Relaxed structures: Ge8SSe2Te5

In Ge8SSe2Te5, one Ge atom in 16 (site 8 of 8) was replaced by Sn or Sb. All runs used one cell of 32 atoms, in which the atoms and the lattice relaxed.

Ge8SSe2Te5 (Pm), relaxed in r2SCAN:
{"group": "Pm", "cell": {"a": 9.978, "b": 4.066, "c": 11.2, "beta": 111.06}, "sites": [["Ge", "1a", 0.0265, 0, 0.0242], ["Ge", "1a", 0.2272, 0, 0.748], ["Ge", "1a", 0.5133, 0, 0.518], ["Ge", "1a", 0.7282, 0, 0.2482], ["Ge", "1b", 0.1263, 0.5, 0.3785], ["Ge", "1b", 0.3707, 0.5, 0.1449], ["Ge", "1b", 0.6211, 0.5, 0.8842], ["Ge", "1b", 0.8902, 0.5, 0.6421], ["S", "1b", 0.1179, 0.5, 0.8129], ["Se", "1a", 0.2598, 0, 0.231], ["Se", "1b", 0.6139, 0.5, 0.3269], ["Te", "1a", 0.4847, 0, 0.9691], ["Te", "1a", 0.7633, 0, 0.7375], ["Te", "1a", 0.9911, 0, 0.4627], ["Te", "1b", 0.3806, 0.5, 0.6028], ["Te", "1b", 0.8852, 0.5, 0.101]]}

Ge8SSe2Te5 (Pm), relaxed in HSE12s:
{"group": "Pm", "cell": {"a": 9.943, "b": 4.054, "c": 11.085, "beta": 110.91}, "sites": [["Ge", "1a", 0.026, 0, 0.0236], ["Ge", "1a", 0.2267, 0, 0.7465], ["Ge", "1a", 0.5127, 0, 0.5162], ["Ge", "1a", 0.7285, 0, 0.2475], ["Ge", "1b", 0.1275, 0.5, 0.3776], ["Ge", "1b", 0.3711, 0.5, 0.1454], ["Ge", "1b", 0.6209, 0.5, 0.8833], ["Ge", "1b", 0.8894, 0.5, 0.6406], ["S", "1b", 0.1172, 0.5, 0.8118], ["Se", "1a", 0.2601, 0, 0.2337], ["Se", "1b", 0.6145, 0.5, 0.3281], ["Te", "1a", 0.4849, 0, 0.9702], ["Te", "1a", 0.763, 0, 0.7386], ["Te", "1a", 0.9921, 0, 0.4636], ["Te", "1b", 0.3808, 0.5, 0.6035], ["Te", "1b", 0.8847, 0.5, 0.1017]]}

Sn substituting for Ge (site 8 of 8) in Ge8SSe2Te5 (Pm), 1 in 16, relaxed in r2SCAN:
32
Lattice="0 -8.1656 0 9.9965 0 -0.1284 -3.9216 -4.0828 10.6201" pbc="T T T"
Ge 0.17 -8.181 0.244
Ge 0.17 -4.068 0.244
Te 8.442 -6.124 0.891
Te 8.467 -2.041 0.984
Ge 3.165 -2.041 1.429
Ge 3.167 -6.124 1.45
Se 1.728 -8.175 2.359
Se 1.728 -4.073 2.359
Ge 6.296 -8.173 2.542
Ge 6.296 -4.076 2.542
Se 4.837 -2.041 3.339
Se 4.851 -6.124 3.359
Sn -0.13 -6.124 3.914
Ge -0.295 -2.041 4.032
Te 8.014 -8.209 4.806
Te 8.014 -4.04 4.806
Ge 3.117 -8.168 5.51
Ge 3.117 -4.08 5.51
Te 1.429 -10.207 6.367
Te 1.502 -6.124 6.462
Ge 6.372 -10.207 6.741
Ge 6.364 -6.124 6.742
Te 4.739 -8.168 7.783
Te 4.739 -4.081 7.783
Ge -0.666 -8.169 7.926
Ge -0.666 -4.079 7.926
S -2.005 -10.207 8.625
S -2.01 -6.124 8.616
Ge 2.718 -10.207 9.269
Ge 2.756 -6.124 9.33
Te 1.045 -8.165 10.205
Te 1.045 -4.083 10.205

Sn substituting for Ge (site 8 of 8) in Ge8SSe2Te5 (Pm), 1 in 16, relaxed in PBEsol (doubtful: it relaxed to a cell whose proportions differ from the given one's by over 8%):
32
Lattice="0 -8.1556 0 9.9593 0 0.1624 -3.609 -4.0778 9.7647" pbc="T T T"
Ge 0.178 -8.169 0.054
Ge 0.178 -4.064 0.054
Te 8.379 -6.117 1.061
Te 8.424 -2.039 1.149
Ge 3.28 -6.117 1.421
Ge 3.297 -2.039 1.41
Se 1.73 -8.193 2.231
Se 1.73 -4.041 2.231
Ge 6.387 -8.159 2.567
Ge 6.387 -4.075 2.567
Se 4.912 -6.117 3.44
Se 4.905 -2.039 3.441
Sn 0.034 -6.117 3.565
Ge -0.056 -2.039 3.629
Te 8.161 -8.212 4.778
Te 8.161 -4.021 4.778
Ge 3.219 -8.156 4.992
Ge 3.219 -4.077 4.992
Te 1.54 -10.194 5.967
Te 1.606 -6.117 6.077
Ge 6.615 -10.194 6.438
Ge 6.62 -6.117 6.419
Te 4.847 -8.151 7.297
Te 4.847 -4.083 7.297
Ge -0.455 -8.161 7.409
Ge -0.455 -4.072 7.409
S -1.828 -10.194 8.181
S -1.838 -6.117 8.165
Ge 3.036 -10.194 8.618
Ge 3.075 -6.117 8.682
Te 1.34 -8.159 9.616
Te 1.34 -4.075 9.616

Sn substituting for Ge (site 8 of 8) in Ge8SSe2Te5 (Pm), 1 in 16, relaxed in HSE06:
32
Lattice="0 -8.1526 0 9.9884 0 -0.0837 -3.873 -4.0763 10.463" pbc="T T T"
Ge 0.161 -8.167 0.226
Ge 0.161 -4.062 0.226
Te 8.423 -6.114 0.922
Te 8.45 -2.038 1.016
Ge 3.182 -6.114 1.446
Ge 3.186 -2.038 1.417
Se 1.729 -8.17 2.354
Se 1.729 -4.059 2.354
Ge 6.309 -8.159 2.528
Ge 6.309 -4.07 2.528
Se 4.85 -2.038 3.34
Se 4.861 -6.114 3.363
Sn -0.105 -6.114 3.856
Ge -0.249 -2.038 3.962
Te 8.04 -8.2 4.797
Te 8.04 -4.029 4.797
Ge 3.134 -8.154 5.416
Ge 3.134 -4.075 5.416
Te 1.45 -10.191 6.295
Te 1.523 -6.114 6.393
Ge 6.403 -10.191 6.662
Ge 6.395 -6.114 6.661
Te 4.754 -8.153 7.701
Te 4.754 -4.076 7.701
Ge -0.635 -8.157 7.81
Ge -0.635 -4.072 7.81
S -1.979 -10.191 8.515
S -1.983 -6.114 8.506
Ge 2.766 -10.191 9.142
Ge 2.804 -6.114 9.205
Te 1.093 -8.153 10.095
Te 1.093 -4.076 10.095

Sn substituting for Ge (site 8 of 8) in Ge8SSe2Te5 (Pm), 1 in 16, relaxed in HSE12s:
32
Lattice="0 -8.1399 0 9.9715 0 -0.1052 -3.8884 -4.0699 10.5159" pbc="T T T"
Ge 0.165 -8.155 0.242
Ge 0.165 -4.055 0.242
Te 8.414 -6.105 0.912
Te 8.439 -2.035 1.005
Ge 3.162 -6.105 1.448
Ge 3.164 -2.035 1.418
Se 1.723 -8.155 2.364
Se 1.723 -4.054 2.364
Ge 6.289 -8.146 2.521
Ge 6.289 -4.064 2.521
Se 4.843 -6.105 3.346
Se 4.832 -2.035 3.322
Sn -0.118 -6.105 3.882
Ge -0.265 -2.035 3.988
Te 8.009 -8.187 4.794
Te 8.009 -4.023 4.794
Ge 3.122 -8.142 5.452
Ge 3.122 -4.068 5.452
Te 1.439 -10.175 6.32
Te 1.512 -6.105 6.417
Ge 6.372 -10.175 6.68
Ge 6.366 -6.105 6.68
Te 4.738 -8.141 7.731
Te 4.738 -4.069 7.731
Ge -0.646 -8.144 7.837
Ge -0.646 -4.065 7.837
S -1.984 -10.175 8.531
S -1.988 -6.105 8.522
Ge 2.74 -10.175 9.185
Ge 2.775 -6.105 9.247
Te 1.066 -8.141 10.128
Te 1.066 -4.069 10.128

Sb substituting for Ge (site 8 of 8) in Ge8SSe2Te5 (Pm), 1 in 16, relaxed in r2SCAN:
32
Lattice="0 -8.1824 0 9.9473 0 -0.1036 -3.8798 -4.0912 10.6099" pbc="T T T"
Ge 0.177 -8.197 0.246
Ge 0.177 -4.076 0.246
Te 8.414 -6.137 0.937
Te 8.438 -2.046 1.003
Ge 3.126 -6.137 1.481
Ge 3.118 -2.046 1.465
Se 1.699 -8.187 2.403
Se 1.699 -4.087 2.403
Ge 6.238 -8.188 2.494
Ge 6.238 -4.086 2.494
Se 4.82 -2.046 3.346
Se 4.835 -6.137 3.358
Sb -0.192 -6.137 3.983
Ge -0.198 -2.046 3.995
Te 8.014 -8.249 4.813
Te 8.014 -4.025 4.813
Ge 3.144 -8.185 5.494
Ge 3.144 -4.088 5.494
Te 1.477 -10.228 6.359
Te 1.534 -6.137 6.479
Ge 6.348 -6.137 6.749
Ge 6.347 -10.228 6.784
Te 4.751 -8.179 7.797
Te 4.751 -4.094 7.797
Ge -0.663 -8.182 7.906
Ge -0.663 -4.091 7.906
S -1.974 -10.228 8.616
S -1.977 -6.137 8.598
Ge 2.705 -10.228 9.291
Ge 2.744 -6.137 9.346
Te 1.049 -8.182 10.219
Te 1.049 -4.092 10.219

Sb substituting for Ge (site 8 of 8) in Ge8SSe2Te5 (Pm), 1 in 16, relaxed in PBEsol (doubtful: it relaxed to a cell whose proportions differ from the given one's by over 8%):
32
Lattice="0 -8.1606 0 9.9088 0 0.1558 -3.5966 -4.0803 9.7879" pbc="T T T"
Ge 0.179 -8.172 0.037
Ge 0.179 -4.069 0.037
Te 8.362 -6.12 1.073
Te 8.396 -2.04 1.151
Ge 3.248 -6.12 1.449
Ge 3.257 -2.04 1.418
Se 1.722 -8.192 2.291
Se 1.722 -4.049 2.291
Ge 6.328 -8.161 2.52
Ge 6.328 -4.079 2.52
Se 4.9 -6.12 3.444
Se 4.886 -2.04 3.427
Sb -0.026 -6.12 3.629
Ge 0.002 -2.04 3.616
Te 8.136 -8.239 4.772
Te 8.136 -4.001 4.772
Ge 3.213 -8.169 4.962
Ge 3.213 -4.072 4.962
Te 1.565 -10.201 5.982
Te 1.614 -6.12 6.081
Ge 6.573 -6.12 6.413
Ge 6.545 -10.201 6.488
Te 4.842 -8.145 7.332
Te 4.842 -4.096 7.332
Ge -0.486 -8.161 7.403
Ge -0.486 -4.08 7.403
S -1.827 -10.201 8.198
S -1.829 -6.12 8.167
Ge 2.988 -10.201 8.634
Ge 3.048 -6.12 8.726
Te 1.316 -8.165 9.639
Te 1.316 -4.075 9.639

Sb substituting for Ge (site 8 of 8) in Ge8SSe2Te5 (Pm), 1 in 16, relaxed in HSE06:
32
Lattice="0 -8.1222 0 9.985 0 -0.0112 -3.7981 -4.0611 10.4028" pbc="T T T"
Ge 0.175 -8.135 0.23
Ge 0.175 -4.048 0.23
Te 8.436 -6.092 1.023
Te 8.484 -2.031 1.098
Ge 3.164 -6.092 1.491
Ge 3.166 -2.031 1.476
Se 1.722 -8.128 2.422
Se 1.722 -4.055 2.422
Ge 6.295 -8.124 2.474
Ge 6.295 -4.06 2.474
Se 4.881 -6.092 3.364
Se 4.872 -2.031 3.356
Sb -0.146 -6.092 3.898
Ge -0.135 -2.031 3.87
Te 8.103 -8.176 4.808
Te 8.103 -4.008 4.808
Ge 3.186 -8.119 5.42
Ge 3.186 -4.064 5.42
Te 1.526 -10.153 6.301
Te 1.599 -6.092 6.471
Ge 6.44 -10.153 6.718
Ge 6.451 -6.092 6.673
Ge -0.59 -8.126 7.74
Te 4.828 -8.121 7.729
Ge -0.59 -4.057 7.74
Te 4.828 -4.063 7.729
S -1.924 -6.092 8.444
S -1.926 -10.153 8.468
Ge 2.823 -10.153 9.142
Ge 2.826 -6.092 9.175
Te 1.146 -8.125 10.078
Te 1.146 -4.058 10.078
